Relaxed structures: TaSbO5

Biaxial strain was applied to TaSbO5 in the (001) plane. Positive strain is tensile. Indices refer to the conventional cell of the ordered crystal (P2/m). The atoms and the rest of the lattice relaxed, so that the only stress is the imposed one.

TaSbO5 (P2/m), -2.4% biaxial strain in the (001) plane, relaxed in PBEsol (VASP):
{"group": "P2/m", "cell": {"a": 6.107, "b": 3.687, "c": 7.383, "beta": 92.65}, "sites": [["O", "1a", 0, 0, 0], ["O", "1g", 0.5, 0, 0.5], ["O", "2m", 0.1217, 0, 0.6329], ["O", "2m", 0.3979, 0, 0.1444], ["O", "2n", 0.182, 0.5, 0.3203], ["O", "2n", 0.3007, 0.5, 0.8371], ["Sb", "2m", 0.2747, 0, 0.8842], ["Ta", "2m", 0.2205, 0, 0.3757]]}

TaSbO5 (P2/m), -1.2% biaxial strain in the (001) plane, relaxed in PBEsol (VASP):
{"group": "P2/m", "cell": {"a": 6.182, "b": 3.732, "c": 7.326, "beta": 92.88}, "sites": [["O", "1a", 0, 0, 0], ["O", "1g", 0.5, 0, 0.5], ["O", "2m", 0.1209, 0, 0.6342], ["O", "2m", 0.4003, 0, 0.1464], ["O", "2n", 0.1845, 0.5, 0.3268], ["O", "2n", 0.3, 0.5, 0.8452], ["Sb", "2m", 0.2742, 0, 0.885], ["Ta", "2m", 0.2216, 0, 0.376]]}

TaSbO5 (P2/m), +1.2% biaxial strain in the (001) plane, relaxed in PBEsol (VASP):
{"group": "P2/m", "cell": {"a": 6.333, "b": 3.823, "c": 7.234, "beta": 93.27}, "sites": [["O", "1a", 0, 0, 0], ["O", "1g", 0.5, 0, 0.5], ["O", "2m", 0.1193, 0, 0.636], ["O", "2m", 0.4043, 0, 0.1493], ["O", "2n", 0.1914, 0.5, 0.3391], ["O", "2n", 0.2964, 0.5, 0.8565], ["Sb", "2m", 0.2733, 0, 0.8867], ["Ta", "2m", 0.2238, 0, 0.377]]}

TaSbO5 (P2/m), +2.4% biaxial strain in the (001) plane, relaxed in PBEsol (VASP):
{"group": "P2/m", "cell": {"a": 6.408, "b": 3.868, "c": 7.195, "beta": 93.45}, "sites": [["O", "1a", 0, 0, 0], ["O", "1g", 0.5, 0, 0.5], ["O", "2m", 0.1187, 0, 0.6365], ["O", "2m", 0.4057, 0, 0.1504], ["O", "2n", 0.1952, 0.5, 0.3445], ["O", "2n", 0.2944, 0.5, 0.8603], ["Sb", "2m", 0.2728, 0, 0.8876], ["Ta", "2m", 0.2251, 0, 0.3777]]}

TaSbO5 (P2/m), +2.4% biaxial strain in the (001) plane, other dimensions held, relaxed in PBEsol (VASP):
{"group": "P2/m", "cell": {"a": 6.408, "b": 3.868, "c": 7.277, "beta": 93.15}, "sites": [["O", "1a", 0, 0, 0], ["O", "1g", 0.5, 0, 0.5], ["O", "2m", 0.1192, 0, 0.637], ["O", "2m", 0.4046, 0, 0.1501], ["O", "2n", 0.1964, 0.5, 0.3468], ["O", "2n", 0.2945, 0.5, 0.8598], ["Sb", "2m", 0.2727, 0, 0.8882], ["Ta", "2m", 0.2257, 0, 0.3799]]}
